Relaxed structures: K4ZnAs2

Biaxial strain was applied to K4ZnAs2 in the (0001) plane. Positive strain is tensile. The atoms and the rest of the lattice relaxed, so that the only stress is the imposed one.

K4ZnAs2 (R-3m), relaxed in PBEsol (VASP):
{"group": "R-3m", "cell": {"a": 5.688, "c": 26.716}, "sites": [["As", "6c", 0, 0, 0.0858], ["K", "6c", 0, 0, 0.2087], ["K", "6c", 0, 0, 0.3839], ["Zn", "3a", 0, 0, 0]]}

K4ZnAs2 (R-3m), -1% biaxial strain in the (0001) plane, relaxed in PBEsol (VASP):
{"group": "R-3m", "cell": {"a": 5.631, "c": 26.812}, "sites": [["As", "6c", 0, 0, 0.0854], ["K", "6c", 0, 0, 0.2083], ["K", "6c", 0, 0, 0.3831], ["Zn", "3a", 0, 0, 0]]}

K4ZnAs2 (R-3m), +1% biaxial strain in the (0001) plane, relaxed in PBEsol (VASP):
{"group": "R-3m", "cell": {"a": 5.744, "c": 26.624}, "sites": [["As", "6c", 0, 0, 0.0861], ["K", "6c", 0, 0, 0.209], ["K", "6c", 0, 0, 0.3847], ["Zn", "3a", 0, 0, 0]]}

K4ZnAs2 (R-3m), +1% biaxial strain in the (0001) plane, relaxed in LDA (CP2K):
{"group": "R-3m", "cell": {"a": 5.618, "c": 26.212}, "sites": [["As", "6c", 0, 0, 0.087], ["K", "6c", 0, 0, 0.2089], ["K", "6c", 0, 0, 0.3851], ["Zn", "3a", 0, 0, 0]]}

K4ZnAs2 (R-3m), +2% biaxial strain in the (0001) plane, relaxed in PBEsol (VASP):
{"group": "R-3m", "cell": {"a": 5.801, "c": 26.535}, "sites": [["As", "6c", 0, 0, 0.0864], ["K", "6c", 0, 0, 0.2093], ["K", "6c", 0, 0, 0.3856], ["Zn", "3a", 0, 0, 0]]}

K4ZnAs2 (R-3m), +2% biaxial strain in the (0001) plane, other dimensions held, relaxed in PBEsol (VASP) (doubtful):
{"group": "R-3m", "cell": {"a": 5.801, "c": 26.716}, "sites": [["As", "6c", 0, 0, 0.0859], ["K", "6c", 0, 0, 0.209], ["K", "6c", 0, 0, 0.3853], ["Zn", "3a", 0, 0, 0]]}
